Computed properties of TlCuS (P4/nmm)

TlCuS was modelled from TlCuSe (P4/nmm) by replacing Se by S.

Structure relaxed by r2SCAN+rVV10 in our DFT code. Also run on that structure: the hybrid HSE06 (VASP). Relaxed separately: rVV10 (our DFT code).

Computing times, on virtual CPUs of a shared AMD EPYC server
Method | k-points | One run
r2SCAN+rVV10 (our DFT code) | 7×7×3 | 17 s on 1 CPU
r2SCAN+rVV10 (VASP) | 7×7×3 | not given
rVV10 (our DFT code) | 7×7×3 | 16 s on 1 CPU
MS2 (GPAW) | 7×7×3 | not given
TM (VASP) | 7×7×3 | not given
HSE06 (VASP) | 4×4×2 | not given
One run is the wall time to compute the 6-atom cell from scratch, at fixed geometry with those k-points, plus any analysis of its bands, orbitals and charges, which differs between methods.

Spin-orbit coupling is left out of the properties listed below, though the crystal holds Tl. The formation energy's elemental references include the S8 molecule.

Band gap (eV): r2SCAN+rVV10 gives 0.27, HSE06 gives 0.66, rVV10 gives 0.14
Formation energy (eV/atom): r2SCAN+rVV10 gives −0.373, rVV10 gives −0.295
Volume per atom (Å³): r2SCAN+rVV10 gives 20.47, rVV10 gives 21.58
Bulk modulus (GPa): rVV10 gives 35

The measured lattice constant a is 3.922 Å (Aliev et al., 2016; one of 2 reports), while r2SCAN+rVV10 gives 3.855 Å. The measured lattice constant c is 8.123 Å (Aliev et al., 2016; one of 2 reports), while r2SCAN+rVV10 gives 8.264 Å. The measured volume per atom is 20.82 Å³ (Aliev et al., 2016; one of 2 reports), while r2SCAN+rVV10 gives 20.47 Å³. The measured formation enthalpy is −0.3051 eV/atom at 298 K (quoted by Babanly et al., 2024; it is an enthalpy at finite temperature), while r2SCAN+rVV10 gives −0.373 eV/atom.

At 0 K, r2SCAN+rVV10 finds no imaginary vibration at the zone centre.

The crystal is tetragonal (P4/nmm). Its primitive cell in extended XYZ format, in Å:
6
Lattice="3.8552 0 0 0 3.8552 0 0 0 8.2637" pbc="T T T"
Cu 0 0 0
Cu 1.928 1.928 0
S 1.928 0 6.853
S 0 1.928 1.411
Tl 1.928 0 2.823
Tl 0 1.928 5.441